Relaxed structures: NbRh5Si

One point defect at a time was put into NbRh5Si: Rh-on-Si antisite; Rh-on-Nb antisite; Si-on-Rh antisite (11-fold site). The perfect cell has 28 atoms. Its lattice was held, and the atoms relaxed.

NbRh5Si (P4/mmm), relaxed in r2SCAN:
{"group": "P4/mmm", "cell": {"a": 3.921, "c": 6.586}, "sites": [["Nb", "1a", 0, 0, 0], ["Rh", "1c", 0.5, 0.5, 0], ["Rh", "4i", 0, 0.5, 0.2874], ["Si", "1d", 0.5, 0.5, 0.5]]}

NbRh5Si (P4/mmm), relaxed in PBEsol:
{"group": "P4/mmm", "cell": {"a": 3.904, "c": 6.551}, "sites": [["Nb", "1a", 0, 0, 0], ["Rh", "1c", 0.5, 0.5, 0], ["Rh", "4i", 0, 0.5, 0.2869], ["Si", "1d", 0.5, 0.5, 0.5]]}

A neutral Rh-on-Si antisite in NbRh5Si (P4/mmm), 28-atom cell, relaxed in r2SCAN:
{"group": "I4/mmm", "cell": {"a": 7.841, "c": 13.173}, "sites": [["Nb", "8f", 0.25, 0.25, 0.25], ["Rh", "2b", 0, 0, 0.5], ["Rh", "4d", 0, 0.5, 0.25], ["Rh", "4e", 0, 0, 0.2505], ["Rh", "16n", 0, 0.2487, 0.1072], ["Rh", "16n", 0, 0.2574, 0.3912], ["Si", "2a", 0, 0, 0], ["Si", "4c", 0, 0.5, 0]]}

A neutral Rh-on-Si antisite in NbRh5Si (P4/mmm), 28-atom cell, relaxed in PBEsol:
{"group": "I4/mmm", "cell": {"a": 7.807, "c": 13.103}, "sites": [["Nb", "8f", 0.25, 0.25, 0.25], ["Rh", "2b", 0, 0, 0.5], ["Rh", "4d", 0, 0.5, 0.25], ["Rh", "4e", 0, 0, 0.2504], ["Rh", "16n", 0, 0.2488, 0.1075], ["Rh", "16n", 0, 0.2571, 0.3912], ["Si", "2a", 0, 0, 0], ["Si", "4c", 0, 0.5, 0]]}

A neutral Rh-on-Nb antisite in NbRh5Si (P4/mmm), 28-atom cell, relaxed in r2SCAN:
{"group": "I4/mmm", "cell": {"a": 7.841, "c": 13.173}, "sites": [["Nb", "2b", 0, 0, 0.5], ["Nb", "4c", 0, 0.5, 0], ["Rh", "2a", 0, 0, 0], ["Rh", "8h", 0.2488, 0.2488, 0.5], ["Rh", "16n", 0, 0.2458, 0.1417], ["Rh", "16n", 0, 0.2511, 0.3554], ["Si", "8f", 0.25, 0.25, 0.25]]}

A neutral Rh-on-Nb antisite in NbRh5Si (P4/mmm), 28-atom cell, relaxed in PBEsol:
{"group": "I4/mmm", "cell": {"a": 7.807, "c": 13.103}, "sites": [["Nb", "2b", 0, 0, 0.5], ["Nb", "4c", 0, 0.5, 0], ["Rh", "2a", 0, 0, 0], ["Rh", "8h", 0.2492, 0.2492, 0.5], ["Rh", "16n", 0, 0.2456, 0.1415], ["Rh", "16n", 0, 0.2512, 0.3558], ["Si", "8f", 0.25, 0.25, 0.25]]}

A neutral Si-on-Rh antisite (11-fold site) in NbRh5Si (P4/mmm), 28-atom cell, relaxed in r2SCAN:
28
Lattice="0 7.8413 0 -7.8413 0 0 3.9207 3.9207 6.5863" pbc="T T T"
Rh -5.966 1.96 0.015
Rh -1.875 1.96 0.015
Nb -3.921 3.922 0.016
Rh -5.844 5.881 0.006
Rh -1.998 5.881 0.006
Nb -3.921 7.841 0.016
Rh -3.921 1.96 1.852
Si 0 1.96 1.85
Rh -5.967 3.872 1.917
Rh -1.874 3.872 1.917
Rh -3.921 5.881 1.931
Rh 0 5.881 1.883
Rh -5.967 7.89 1.917
Rh -1.874 7.89 1.917
Si -1.93 5.881 3.29
Si 1.93 5.881 3.29
Si -5.802 9.802 3.335
Si -2.039 9.802 3.335
Rh 0 9.802 4.536
Rh -1.945 3.932 4.71
Rh 1.945 3.932 4.71
Rh -3.921 5.881 4.688
Rh 0 5.881 4.73
Rh -1.945 7.83 4.71
Rh 1.945 7.83 4.71
Rh -3.921 9.802 4.726
Nb -3.921 7.908 6.503
Nb -3.921 11.695 6.503

A neutral Si-on-Rh antisite (11-fold site) in NbRh5Si (P4/mmm), 28-atom cell, relaxed in PBEsol:
28
Lattice="0 7.807 0 -7.807 0 0 3.9035 3.9035 6.5513" pbc="T T T"
Rh -5.925 1.952 0.01
Rh -1.882 1.952 0.01
Nb -3.904 3.906 0.015
Rh -5.825 5.855 0.007
Rh -1.982 5.855 0.007
Nb -3.904 7.805 0.015
Rh -3.904 1.952 1.842
Si 0 1.952 1.831
Rh -5.937 3.858 1.902
Rh -1.87 3.858 1.902
Rh -3.904 5.855 1.915
Rh 0 5.855 1.871
Rh -5.937 7.853 1.902
Rh -1.87 7.853 1.902
Si -1.926 5.855 3.273
Si 1.926 5.855 3.273
Si -5.778 9.759 3.32
Si -2.029 9.759 3.32
Rh 0 9.759 4.534
Rh -1.936 3.914 4.687
Rh 1.936 3.914 4.687
Rh -3.904 5.855 4.667
Rh 0 5.855 4.704
Rh -1.936 7.797 4.687
Rh 1.936 7.797 4.687
Rh -3.904 9.759 4.705
Nb -3.904 7.87 6.471
Nb -3.904 11.647 6.471
